Relaxed structures: PtCuSn2

Films of PtCuSn2 with (11-20) faces were cut to different thicknesses. Each has the bulk's composition, and bare surfaces. The in-plane lattice was held at the bulk's, and all atoms relaxed.

PtCuSn2 (P-3m1), relaxed in PBEsol (Quantum ESPRESSO):
{"group": "P-3m1", "cell": {"a": 4.114, "c": 5.227}, "sites": [["Cu", "1b", 0, 0, 0.5], ["Pt", "1a", 0, 0, 0], ["Sn", "2d", "1/3", "2/3", 0.2533]]}

The (11-20) surface of PtCuSn2 (P-3m1), 4.1 Å film, relaxed in PBEsol (Quantum ESPRESSO):
8
Lattice="5.2271 0 0 0 7.1256 0 0 0 15.0593" pbc="T T F"
Sn 3.921 1.78 6.079
Sn 1.306 5.345 6.079
Pt 0 0 7.531
Cu 2.614 0 7.531
Pt 0 3.563 7.529
Cu 2.614 3.563 7.528
Sn 1.306 1.782 8.98
Sn 3.921 5.343 8.98

The (11-20) surface of PtCuSn2 (P-3m1), 6.2 Å film, relaxed in PBEsol (Quantum ESPRESSO):
12
Lattice="5.2271 0 0 0 7.1256 0 0 0 17.1186" pbc="T T F"
Sn 3.878 1.26 6.558
Cu 2.614 3.563 6.602
Sn 1.349 5.866 6.558
Pt 0 3.563 6.66
Pt 0 0 8.559
Cu 2.614 0 8.559
Sn 1.34 2.314 8.559
Sn 3.887 4.811 8.559
Pt 0 3.563 10.458
Cu 2.614 3.563 10.516
Sn 3.878 1.26 10.56
Sn 1.349 5.866 10.56

The (11-20) surface of PtCuSn2 (P-3m1), 8.2 Å film, relaxed in PBEsol (Quantum ESPRESSO):
16
Lattice="5.2271 0 0 0 7.1256 0 0 0 19.1779" pbc="T T F"
Sn 3.883 1.223 6.524
Cu 2.614 3.563 6.526
Sn 1.344 5.902 6.524
Pt 0 3.563 6.582
Sn 1.327 2.368 8.525
Sn 3.9 4.758 8.525
Pt 0 0 8.573
Cu 2.614 0 8.605
Pt 0 3.563 10.605
Cu 2.614 3.563 10.573
Sn 3.9 1.195 10.653
Sn 1.327 5.93 10.653
Pt 0 0 12.596
Cu 2.614 0 12.652
Sn 1.344 2.339 12.654
Sn 3.883 4.786 12.654
